Relaxed structures: B4PAsSb2

A uniaxial stress strained B4PAsSb2 along [11-20]. Positive strain is tensile. The atoms and the rest of the lattice relaxed, so that the only stress is the imposed one.

B4PAsSb2 (R3m), relaxed in LDA (VASP):
{"group": "R3m", "cell": {"a": 3.482, "c": 34.236}, "sites": [["As", "3a", 0, 0, 0.5004], ["B", "3a", 0, 0, 0.0572], ["B", "3a", 0, 0, 0.3172], ["B", "3a", 0, 0, 0.5599], ["B", "3a", 0, 0, 0.8146], ["P", "3a", 0, 0, 0.0012], ["Sb", "3a", 0, 0, 0.2509], ["Sb", "3a", 0, 0, 0.7485]]}

B4PAsSb2 (R3m), -1% uniaxial strain along [11-20], relaxed in HSE06 (our DFT code):
{"group": "Cm", "cell": {"a": 6.071, "b": 3.464, "c": 11.645, "beta": 99.9}, "sites": [["As", "2a", 0.0007, 0.5, 0.5014], ["B", "2a", 0.0568, 0, 0.1723], ["B", "2a", 0.0595, 0.5, 0.68], ["B", "2a", 0.3143, 0.5, 0.4433], ["B", "2a", 0.3172, 0, 0.9512], ["P", "2a", 0.0012, 0, 0.0038], ["Sb", "2a", 0.249, 0.5, 0.2456], ["Sb", "2a", 0.2514, 0, 0.7525]]}

B4PAsSb2 (R3m), -1% uniaxial strain along [11-20], relaxed in PBEsol (our DFT code):
{"group": "Cm", "cell": {"a": 6.065, "b": 3.46, "c": 11.637, "beta": 99.88}, "sites": [["As", "2a", 0.0007, 0.5, 0.5013], ["B", "2a", 0.0566, 0, 0.1718], ["B", "2a", 0.0594, 0.5, 0.6798], ["B", "2a", 0.3143, 0.5, 0.4434], ["B", "2a", 0.3173, 0, 0.9515], ["P", "2a", 0.0011, 0, 0.0035], ["Sb", "2a", 0.2491, 0.5, 0.2458], ["Sb", "2a", 0.2516, 0, 0.7528]]}

B4PAsSb2 (R3m), -1% uniaxial strain along [11-20], relaxed in r2SCAN (our DFT code):
{"group": "Cm", "cell": {"a": 6.094, "b": 3.477, "c": 11.685, "beta": 99.9}, "sites": [["As", "2a", 0.0007, 0.5, 0.5015], ["B", "2a", 0.0567, 0, 0.1721], ["B", "2a", 0.0595, 0.5, 0.6799], ["B", "2a", 0.3143, 0.5, 0.4434], ["B", "2a", 0.3173, 0, 0.9511], ["P", "2a", 0.0012, 0, 0.004], ["Sb", "2a", 0.2489, 0.5, 0.2456], ["Sb", "2a", 0.2514, 0, 0.7524]]}

B4PAsSb2 (R3m), -1% uniaxial strain along [11-20], relaxed in LDA (VASP):
{"group": "Cm", "cell": {"a": 6.044, "b": 3.447, "c": 11.597, "beta": 99.88}, "sites": [["As", "2a", 0.0007, 0.5, 0.5013], ["B", "2a", 0.0565, 0, 0.1715], ["B", "2a", 0.0593, 0.5, 0.6795], ["B", "2a", 0.3143, 0.5, 0.4436], ["B", "2a", 0.3174, 0, 0.9518], ["P", "2a", 0.0011, 0, 0.0036], ["Sb", "2a", 0.2491, 0.5, 0.2458], ["Sb", "2a", 0.2516, 0, 0.7529]]}

B4PAsSb2 (R3m), -0.5% uniaxial strain along [11-20], relaxed in HSE06 (our DFT code):
{"group": "Cm", "cell": {"a": 6.065, "b": 3.482, "c": 11.641, "beta": 99.95}, "sites": [["As", "2a", 0.0006, 0.5, 0.5014], ["B", "2a", 0.0572, 0, 0.1724], ["B", "2a", 0.0598, 0.5, 0.6801], ["B", "2a", 0.3144, 0.5, 0.4433], ["B", "2a", 0.3171, 0, 0.9511], ["P", "2a", 0.0012, 0, 0.0038], ["Sb", "2a", 0.2487, 0.5, 0.2455], ["Sb", "2a", 0.2511, 0, 0.7524]]}

B4PAsSb2 (R3m), -0.5% uniaxial strain along [11-20], relaxed in PBEsol (our DFT code):
{"group": "Cm", "cell": {"a": 6.059, "b": 3.478, "c": 11.632, "beta": 99.94}, "sites": [["As", "2a", 0.0005, 0.5, 0.5013], ["B", "2a", 0.057, 0, 0.1719], ["B", "2a", 0.0597, 0.5, 0.6799], ["B", "2a", 0.3144, 0.5, 0.4434], ["B", "2a", 0.3172, 0, 0.9515], ["P", "2a", 0.0011, 0, 0.0035], ["Sb", "2a", 0.2488, 0.5, 0.2457], ["Sb", "2a", 0.2512, 0, 0.7527]]}

B4PAsSb2 (R3m), -0.5% uniaxial strain along [11-20], relaxed in r2SCAN (our DFT code):
{"group": "Cm", "cell": {"a": 6.089, "b": 3.495, "c": 11.681, "beta": 99.95}, "sites": [["As", "2a", 0.0006, 0.5, 0.5015], ["B", "2a", 0.0571, 0, 0.1722], ["B", "2a", 0.0598, 0.5, 0.68], ["B", "2a", 0.3144, 0.5, 0.4434], ["B", "2a", 0.3171, 0, 0.9511], ["P", "2a", 0.0013, 0, 0.004], ["Sb", "2a", 0.2487, 0.5, 0.2455], ["Sb", "2a", 0.251, 0, 0.7523]]}

B4PAsSb2 (R3m), -0.5% uniaxial strain along [11-20], relaxed in LDA (VASP):
{"group": "Cm", "cell": {"a": 6.038, "b": 3.465, "c": 11.592, "beta": 99.94}, "sites": [["As", "2a", 0.0005, 0.5, 0.5013], ["B", "2a", 0.0569, 0, 0.1716], ["B", "2a", 0.0596, 0.5, 0.6796], ["B", "2a", 0.3145, 0.5, 0.4436], ["B", "2a", 0.3173, 0, 0.9518], ["P", "2a", 0.0012, 0, 0.0035], ["Sb", "2a", 0.2488, 0.5, 0.2457], ["Sb", "2a", 0.2513, 0, 0.7528]]}

B4PAsSb2 (R3m), +0.5% uniaxial strain along [11-20], relaxed in HSE06 (our DFT code):
{"group": "Cm", "cell": {"a": 6.055, "b": 3.517, "c": 11.633, "beta": 100.05}, "sites": [["As", "2a", 0.4997, 0, 0.4987], ["B", "2a", 0.183, 0.5, 0.0489], ["B", "2a", 0.1855, 0, 0.5566], ["B", "2a", 0.4396, 0, 0.3196], ["B", "2a", 0.4421, 0.5, 0.8274], ["P", "2a", 0.4987, 0.5, 0.9963], ["Sb", "2a", 0.2496, 0.5, 0.2478], ["Sb", "2a", 0.2518, 0, 0.7547]]}

B4PAsSb2 (R3m), +0.5% uniaxial strain along [11-20], relaxed in PBEsol (our DFT code):
{"group": "Cm", "cell": {"a": 6.048, "b": 3.513, "c": 11.624, "beta": 100.05}, "sites": [["As", "2a", 0.4997, 0, 0.4988], ["B", "2a", 0.1829, 0.5, 0.0485], ["B", "2a", 0.1854, 0, 0.5565], ["B", "2a", 0.4397, 0, 0.3199], ["B", "2a", 0.4423, 0.5, 0.8278], ["P", "2a", 0.4988, 0.5, 0.9965], ["Sb", "2a", 0.2495, 0.5, 0.2475], ["Sb", "2a", 0.2517, 0, 0.7545]]}

B4PAsSb2 (R3m), +0.5% uniaxial strain along [11-20], relaxed in r2SCAN (our DFT code):
{"group": "Cm", "cell": {"a": 6.078, "b": 3.53, "c": 11.673, "beta": 100.05}, "sites": [["As", "2a", 0.4996, 0, 0.4986], ["B", "2a", 0.1831, 0.5, 0.0489], ["B", "2a", 0.1855, 0, 0.5566], ["B", "2a", 0.4397, 0, 0.3197], ["B", "2a", 0.4422, 0.5, 0.8275], ["P", "2a", 0.4986, 0.5, 0.9961], ["Sb", "2a", 0.2496, 0.5, 0.2479], ["Sb", "2a", 0.2518, 0, 0.7547]]}

B4PAsSb2 (R3m), +0.5% uniaxial strain along [11-20], relaxed in LDA (VASP):
{"group": "Cm", "cell": {"a": 6.025, "b": 3.5, "c": 11.583, "beta": 100.05}, "sites": [["As", "2a", 0.4997, 0, 0.4988], ["B", "2a", 0.1828, 0.5, 0.0483], ["B", "2a", 0.1853, 0, 0.5563], ["B", "2a", 0.4398, 0, 0.3201], ["B", "2a", 0.4424, 0.5, 0.8281], ["P", "2a", 0.4988, 0.5, 0.9965], ["Sb", "2a", 0.2494, 0.5, 0.2474], ["Sb", "2a", 0.2517, 0, 0.7545]]}

B4PAsSb2 (R3m), +1% uniaxial strain along [11-20], relaxed in HSE06 (our DFT code):
{"group": "Cm", "cell": {"a": 6.049, "b": 3.534, "c": 11.629, "beta": 100.1}, "sites": [["As", "2a", 0.4998, 0, 0.4987], ["B", "2a", 0.1831, 0.5, 0.0489], ["B", "2a", 0.1854, 0, 0.5566], ["B", "2a", 0.4394, 0, 0.3195], ["B", "2a", 0.4418, 0.5, 0.8272], ["P", "2a", 0.4987, 0.5, 0.9963], ["Sb", "2a", 0.2499, 0.5, 0.2479], ["Sb", "2a", 0.252, 0, 0.7548]]}

B4PAsSb2 (R3m), +1% uniaxial strain along [11-20], relaxed in PBEsol (our DFT code):
{"group": "Cm", "cell": {"a": 6.042, "b": 3.53, "c": 11.619, "beta": 100.1}, "sites": [["As", "2a", 0.4998, 0, 0.4988], ["B", "2a", 0.183, 0.5, 0.0485], ["B", "2a", 0.1853, 0, 0.5565], ["B", "2a", 0.4394, 0, 0.3198], ["B", "2a", 0.4419, 0.5, 0.8277], ["P", "2a", 0.4988, 0.5, 0.9965], ["Sb", "2a", 0.2498, 0.5, 0.2476], ["Sb", "2a", 0.252, 0, 0.7546]]}

B4PAsSb2 (R3m), +1% uniaxial strain along [11-20], relaxed in r2SCAN (our DFT code):
{"group": "Cm", "cell": {"a": 6.073, "b": 3.548, "c": 11.669, "beta": 100.1}, "sites": [["As", "2a", 0.4997, 0, 0.4986], ["B", "2a", 0.1832, 0.5, 0.049], ["B", "2a", 0.1854, 0, 0.5566], ["B", "2a", 0.4394, 0, 0.3196], ["B", "2a", 0.4418, 0.5, 0.8274], ["P", "2a", 0.4986, 0.5, 0.9961], ["Sb", "2a", 0.2499, 0.5, 0.248], ["Sb", "2a", 0.252, 0, 0.7548]]}

B4PAsSb2 (R3m), +1% uniaxial strain along [11-20], relaxed in LDA (VASP):
{"group": "Cm", "cell": {"a": 6.019, "b": 3.517, "c": 11.579, "beta": 100.1}, "sites": [["As", "2a", 0.4998, 0, 0.4988], ["B", "2a", 0.1829, 0.5, 0.0483], ["B", "2a", 0.1852, 0, 0.5563], ["B", "2a", 0.4395, 0, 0.32], ["B", "2a", 0.442, 0.5, 0.828], ["P", "2a", 0.4988, 0.5, 0.9965], ["Sb", "2a", 0.2498, 0.5, 0.2475], ["Sb", "2a", 0.252, 0, 0.7546]]}

B4PAsSb2 (R3m), +1% uniaxial strain along [11-20], other dimensions held, relaxed in HSE06 (our DFT code):
{"group": "Cm", "cell": {"a": 6.06, "b": 3.534, "c": 11.637, "beta": 100.0}, "sites": [["As", "2a", 0.0003, 0.5, 0.5013], ["B", "2a", 0.0581, 0, 0.1728], ["B", "2a", 0.0606, 0.5, 0.6805], ["B", "2a", 0.3146, 0.5, 0.4434], ["B", "2a", 0.317, 0, 0.9511], ["P", "2a", 0.0014, 0, 0.0038], ["Sb", "2a", 0.2479, 0.5, 0.2452], ["Sb", "2a", 0.2501, 0, 0.7521]]}

B4PAsSb2 (R3m), +1% uniaxial strain along [11-20], other dimensions held, relaxed in PBEsol (our DFT code):
{"group": "Cm", "cell": {"a": 6.054, "b": 3.53, "c": 11.628, "beta": 99.99}, "sites": [["As", "2a", 0.0002, 0.5, 0.5012], ["B", "2a", 0.058, 0, 0.1723], ["B", "2a", 0.0605, 0.5, 0.6803], ["B", "2a", 0.3147, 0.5, 0.4435], ["B", "2a", 0.3171, 0, 0.9515], ["P", "2a", 0.0013, 0, 0.0035], ["Sb", "2a", 0.248, 0.5, 0.2454], ["Sb", "2a", 0.2502, 0, 0.7524]]}

B4PAsSb2 (R3m), +1% uniaxial strain along [11-20], other dimensions held, relaxed in r2SCAN (our DFT code):
{"group": "Cm", "cell": {"a": 6.084, "b": 3.548, "c": 11.677, "beta": 100.0}, "sites": [["As", "2a", 0.0004, 0.5, 0.5014], ["B", "2a", 0.0581, 0, 0.1726], ["B", "2a", 0.0605, 0.5, 0.6804], ["B", "2a", 0.3146, 0.5, 0.4434], ["B", "2a", 0.3169, 0, 0.951], ["P", "2a", 0.0015, 0, 0.004], ["Sb", "2a", 0.248, 0.5, 0.2452], ["Sb", "2a", 0.2501, 0, 0.7519]]}

B4PAsSb2 (R3m), +1% uniaxial strain along [11-20], other dimensions held, relaxed in LDA (VASP):
{"group": "Cm", "cell": {"a": 6.031, "b": 3.517, "c": 11.588, "beta": 99.99}, "sites": [["As", "2a", 0.0002, 0.5, 0.5012], ["B", "2a", 0.0579, 0, 0.172], ["B", "2a", 0.0604, 0.5, 0.68], ["B", "2a", 0.3148, 0.5, 0.4437], ["B", "2a", 0.3172, 0, 0.9517], ["P", "2a", 0.0013, 0, 0.0035], ["Sb", "2a", 0.248, 0.5, 0.2454], ["Sb", "2a", 0.2502, 0, 0.7525]]}
